Relaxed structures: Pd2Ag2Al

Shear strain was applied to Pd2Ag2Al between [100] and [001]. The strain is the decrease of the right angle between them, in hundredths of a radian. Indices refer to the conventional cell of the ordered crystal (I4/mmm). Only the atoms relaxed in the strained cells.

Pd2Ag2Al (I4/mmm), relaxed in optB88-vdW (VASP):
{"group": "I4/mmm", "cell": {"a": 2.932, "c": 18.422}, "sites": [["Ag", "4e", 0, 0, 0.1944], ["Al", "2a", 0, 0, 0], ["Pd", "4e", 0, 0, 0.416]]}

Pd2Ag2Al (I4/mmm), relaxed in r2SCAN+D3(BJ) (our DFT code):
{"group": "I4/mmm", "cell": {"a": 2.889, "c": 18.195}, "sites": [["Ag", "4e", 0, 0, 0.1946], ["Al", "2a", 0, 0, 0], ["Pd", "4e", 0, 0, 0.4153]]}

Pd2Ag2Al (I4/mmm), relaxed in mBEEF (VASP):
{"group": "I4/mmm", "cell": {"a": 2.902, "c": 18.362}, "sites": [["Ag", "4e", 0, 0, 0.1938], ["Al", "2a", 0, 0, 0], ["Pd", "4e", 0, 0, 0.4173]]}

Pd2Ag2Al (I4/mmm), relaxed in WC (SIESTA):
{"group": "I4/mmm", "cell": {"a": 2.921, "c": 17.892}, "sites": [["Ag", "4e", 0, 0, 0.1952], ["Al", "2a", 0, 0, 0], ["Pd", "4e", 0, 0, 0.4142]]}

Pd2Ag2Al (I4/mmm), +1.5% shear strain between [100] and [001], relaxed in r2SCAN (our DFT code):
{"group": "C2/m", "cell": {"a": 18.504, "b": 2.91, "c": 2.91, "beta": 98.19}, "sites": [["Ag", "4i", 0.1943, 0, 0.1925], ["Al", "2a", 0, 0, 0], ["Pd", "4i", 0.0841, 0.5, 0.5808]]}

Pd2Ag2Al (I4/mmm), +1.5% shear strain between [100] and [001], relaxed in PBEsol (our DFT code):
{"group": "C2/m", "cell": {"a": 18.307, "b": 2.89, "c": 2.89, "beta": 98.22}, "sites": [["Ag", "4i", 0.195, 0, 0.1936], ["Al", "2a", 0, 0, 0], ["Pd", "4i", 0.0853, 0.5, 0.5823]]}

Pd2Ag2Al (I4/mmm), +1.5% shear strain between [100] and [001], relaxed in mBEEF (VASP):
{"group": "C2/m", "cell": {"a": 18.551, "b": 2.902, "c": 2.902, "beta": 98.14}, "sites": [["Ag", "4i", 0.1937, 0, 0.19], ["Al", "2a", 0, 0, 0], ["Pd", "4i", 0.0827, 0.5, 0.5782]]}

Pd2Ag2Al (I4/mmm), +1.5% shear strain between [100] and [001], relaxed in HSE06 (our DFT code):
{"group": "C2/m", "cell": {"a": 18.525, "b": 2.927, "c": 2.927, "beta": 98.23}, "sites": [["Ag", "4i", 0.1933, 0, 0.1911], ["Al", "2a", 0, 0, 0], ["Pd", "4i", 0.0826, 0.5, 0.5792]]}

Pd2Ag2Al (I4/mmm), +1.5% shear strain between [100] and [001], relaxed in WC (SIESTA):
{"group": "C2/m", "cell": {"a": 18.095, "b": 2.92, "c": 2.92, "beta": 98.43}, "sites": [["Ag", "4i", 0.1952, 0, 0.1942], ["Al", "2a", 0, 0, 0], ["Pd", "4i", 0.0858, 0.5, 0.5837]]}

Pd2Ag2Al (I4/mmm), +3% shear strain between [100] and [001], relaxed in r2SCAN (our DFT code):
{"group": "C2/m", "cell": {"a": 18.462, "b": 2.91, "c": 2.91, "beta": 97.35}, "sites": [["Ag", "4i", 0.1943, 0, 0.1906], ["Al", "2a", 0, 0, 0], ["Pd", "4i", 0.0841, 0.5, 0.5773]]}

Pd2Ag2Al (I4/mmm), +3% shear strain between [100] and [001], relaxed in PBEsol (our DFT code):
{"group": "C2/m", "cell": {"a": 18.265, "b": 2.89, "c": 2.89, "beta": 97.38}, "sites": [["Ag", "4i", 0.195, 0, 0.1921], ["Al", "2a", 0, 0, 0], ["Pd", "4i", 0.0852, 0.5, 0.5794]]}

Pd2Ag2Al (I4/mmm), +3% shear strain between [100] and [001], relaxed in mBEEF (VASP):
{"group": "C2/m", "cell": {"a": 18.509, "b": 2.902, "c": 2.902, "beta": 97.3}, "sites": [["Ag", "4i", 0.1937, 0, 0.1886], ["Al", "2a", 0, 0, 0], ["Pd", "4i", 0.0826, 0.5, 0.5744]]}

Pd2Ag2Al (I4/mmm), +3% shear strain between [100] and [001], relaxed in HSE06 (our DFT code):
{"group": "C2/m", "cell": {"a": 18.483, "b": 2.927, "c": 2.927, "beta": 97.39}, "sites": [["Ag", "4i", 0.1933, 0, 0.1889], ["Al", "2a", 0, 0, 0], ["Pd", "4i", 0.0826, 0.5, 0.5758]]}

Pd2Ag2Al (I4/mmm), +3% shear strain between [100] and [001], relaxed in WC (SIESTA):
{"group": "C2/m", "cell": {"a": 18.054, "b": 2.92, "c": 2.92, "beta": 97.59}, "sites": [["Ag", "4i", 0.1952, 0, 0.1933], ["Al", "2a", 0, 0, 0], ["Pd", "4i", 0.0858, 0.5, 0.5819]]}

Pd2Ag2Al (I4/mmm), +4.5% shear strain between [100] and [001], relaxed in r2SCAN (our DFT code):
{"group": "C2/m", "cell": {"a": 18.421, "b": 2.91, "c": 2.911, "beta": 96.5}, "sites": [["Ag", "4i", 0.1943, 0, 0.1887], ["Al", "2a", 0, 0, 0], ["Pd", "4i", 0.084, 0.5, 0.5738]]}

Pd2Ag2Al (I4/mmm), +4.5% shear strain between [100] and [001], relaxed in PBEsol (our DFT code):
{"group": "C2/m", "cell": {"a": 18.225, "b": 2.89, "c": 2.891, "beta": 96.54}, "sites": [["Ag", "4i", 0.1949, 0, 0.1906], ["Al", "2a", 0, 0, 0], ["Pd", "4i", 0.0851, 0.5, 0.5764]]}

Pd2Ag2Al (I4/mmm), +4.5% shear strain between [100] and [001], relaxed in optB88-vdW (VASP):
{"group": "C2/m", "cell": {"a": 18.53, "b": 2.932, "c": 2.932, "beta": 96.52}, "sites": [["Ag", "4i", 0.1943, 0, 0.1893], ["Al", "2a", 0, 0, 0], ["Pd", "4i", 0.0839, 0.5, 0.5743]]}

Pd2Ag2Al (I4/mmm), +4.5% shear strain between [100] and [001], relaxed in r2SCAN+D3(BJ) (our DFT code):
{"group": "C2/m", "cell": {"a": 18.296, "b": 2.889, "c": 2.89, "beta": 96.5}, "sites": [["Ag", "4i", 0.1946, 0, 0.1895], ["Al", "2a", 0, 0, 0], ["Pd", "4i", 0.0845, 0.5, 0.5753]]}

Pd2Ag2Al (I4/mmm), +4.5% shear strain between [100] and [001], relaxed in mBEEF (VASP):
{"group": "C2/m", "cell": {"a": 18.469, "b": 2.902, "c": 2.902, "beta": 96.45}, "sites": [["Ag", "4i", 0.1937, 0, 0.1872], ["Al", "2a", 0, 0, 0], ["Pd", "4i", 0.0826, 0.5, 0.5706]]}

Pd2Ag2Al (I4/mmm), +4.5% shear strain between [100] and [001], relaxed in HSE06 (our DFT code):
{"group": "C2/m", "cell": {"a": 18.442, "b": 2.927, "c": 2.928, "beta": 96.55}, "sites": [["Ag", "4i", 0.1932, 0, 0.1867], ["Al", "2a", 0, 0, 0], ["Pd", "4i", 0.0826, 0.5, 0.5725]]}

Pd2Ag2Al (I4/mmm), +4.5% shear strain between [100] and [001], relaxed in WC (SIESTA):
{"group": "C2/m", "cell": {"a": 18.013, "b": 2.92, "c": 2.921, "beta": 96.74}, "sites": [["Ag", "4i", 0.1951, 0, 0.1925], ["Al", "2a", 0, 0, 0], ["Pd", "4i", 0.0857, 0.5, 0.5803]]}
